Relaxed structures: NiCu

The outermost plane of Cu on both faces of a (001) film of NiCu was replaced by Mn, Fe or Ag. The film has 8 atoms in its cell. They relaxed, at the in-plane lattice that an earlier step gave it.

A (001) film of NiCu, about 8 Å thick ({311} on the underlying cubic axes), relaxed in LDA (VASP):
8
Lattice="4.2391 0 0 -0.7101 2.3487 0 0 0 20.3546" pbc="T T F"
Cu 2.155 1.933 6.576
Ni 0.023 1.289 7.574
Ni 2.098 0.634 8.578
Cu 3.515 2.345 9.652
Cu 1.417 1.71 10.703
Ni 3.544 1.072 11.777
Ni 1.38 0.417 12.78
Cu 2.777 2.121 13.779

A (001) film of NiCu, about 8 Å thick ({311} on the underlying cubic axes), with Mn for the outermost Cu, spin-polarized, relaxed in LDA (VASP):
8
Lattice="4.2391 0 0 -0.7101 2.3487 0 0 0 20.1994" pbc="T T F"
Mn 2.151 1.932 6.543
Ni 0.05 1.297 7.403
Ni 2.099 0.635 8.536
Cu 3.521 2.346 9.536
Cu 1.411 1.708 10.663
Ni 3.543 1.071 11.663
Ni 1.353 0.409 12.796
Mn 2.781 2.122 13.656

A (001) film of NiCu, about 8 Å thick ({311} on the underlying cubic axes), with Fe for the outermost Cu, spin-polarized, relaxed in LDA (VASP):
8
Lattice="4.2391 0 0 -0.7101 2.3487 0 0 0 20.1994" pbc="T T F"
Fe 2.154 1.933 6.589
Ni 0.053 1.298 7.397
Ni 2.101 0.635 8.54
Cu 3.525 2.347 9.536
Cu 1.407 1.707 10.664
Ni 3.542 1.071 11.66
Ni 1.35 0.408 12.802
Fe 2.778 2.122 13.61

A (001) film of NiCu, about 8 Å thick ({311} on the underlying cubic axes), with Ag for the outermost Cu, spin-polarized, relaxed in LDA (VASP):
8
Lattice="4.2391 0 0 -0.7101 2.3487 0 0 0 20.1994" pbc="T T F"
Ag 2.101 1.917 6.176
Ni 0.002 1.282 7.54
Ni 2.106 0.637 8.465
Cu 3.511 2.343 9.602
Cu 1.421 1.711 10.597
Ni 3.536 1.069 11.734
Ni 1.401 0.424 12.659
Ag 2.831 2.138 14.023
